Relaxed structures: InAlN2

One point defect at a time was put into InAlN2: N vacancy (site 5 of 6); In vacancy (site 3 of 3); H interstitial. The perfect cell has 36 atoms. Its lattice was held, and the atoms relaxed.

A neutral N vacancy (site 5 of 6) in InAlN2 (P3m1), 36-atom cell, spin-polarized, relaxed in PBEsol (Quantum ESPRESSO):
{"group": "P31m", "cell": {"a": 5.741, "c": 16.238}, "sites": [["Al", "1a", 0, 0, 0.8336], ["Al", "2b", "1/3", "2/3", 0.8336], ["Al", "3c", 0, 0.3339, 0.6824], ["Al", "3c", 0, 0.3632, 0.9843], ["In", "1a", 0, 0, 0.127], ["In", "1a", 0, 0, 0.5168], ["In", "2b", "1/3", "2/3", 0.154], ["In", "2b", "1/3", "2/3", 0.5132], ["In", "3c", 0, 0.3276, 0.3299], ["N", "1a", 0, 0, 0.3862], ["N", "1a", 0, 0, 0.7178], ["N", "2b", "1/3", "2/3", 0.0165], ["N", "2b", "1/3", "2/3", 0.3812], ["N", "2b", "1/3", "2/3", 0.7183], ["N", "3c", 0, 0.3165, 0.1971], ["N", "3c", 0, 0.3308, 0.8691], ["N", "3c", 0, 0.3358, 0.5677]]}

A neutral In vacancy (site 3 of 3) in InAlN2 (P3m1), 36-atom cell, spin-polarized, relaxed in PBEsol (Quantum ESPRESSO):
{"group": "P31m", "cell": {"a": 5.741, "c": 16.238}, "sites": [["Al", "1a", 0, 0, 0.8361], ["Al", "2b", "1/3", "2/3", 0.8326], ["Al", "3c", 0, 0.3308, 0.9811], ["Al", "3c", 0, 0.3323, 0.6856], ["In", "1a", 0, 0, 0.5175], ["In", "2b", "1/3", "2/3", 0.1458], ["In", "2b", "1/3", "2/3", 0.5169], ["In", "3c", 0, 0.331, 0.3313], ["N", "1a", 0, 0, 0.3864], ["N", "1a", 0, 0, 0.7178], ["N", "1a", 0, 0, 0.9993], ["N", "2b", "1/3", "2/3", 0.0127], ["N", "2b", "1/3", "2/3", 0.3853], ["N", "2b", "1/3", "2/3", 0.7158], ["N", "3c", 0, 0.3336, 0.5688], ["N", "3c", 0, 0.3377, 0.8634], ["N", "3c", 0, 0.3388, 0.2019]]}

A neutral H interstitial in InAlN2 (P3m1), 36-atom cell, spin-polarized, relaxed in PBEsol (Quantum ESPRESSO):
{"group": "P31m", "cell": {"a": 5.741, "c": 16.238}, "sites": [["Al", "1a", 0, 0, 0.832], ["Al", "2b", "1/3", "2/3", 0.8297], ["Al", "3c", 0, 0.3302, 0.6842], ["Al", "3c", 0, 0.3442, 0.9774], ["H", "1a", 0, 0, 0.0637], ["In", "1a", 0, 0, 0.1884], ["In", "1a", 0, 0, 0.5145], ["In", "2b", "1/3", "2/3", 0.1484], ["In", "2b", "1/3", "2/3", 0.5238], ["In", "3c", 0, 0.3466, 0.3402], ["N", "1a", 0, 0, 0.3813], ["N", "1a", 0, 0, 0.7176], ["N", "1a", 0, 0, 0.9996], ["N", "2b", "1/3", "2/3", 0.0122], ["N", "2b", "1/3", "2/3", 0.3937], ["N", "2b", "1/3", "2/3", 0.715], ["N", "3c", 0, 0.3268, 0.57], ["N", "3c", 0, 0.3364, 0.8626], ["N", "3c", 0, 0.3538, 0.2074]]}
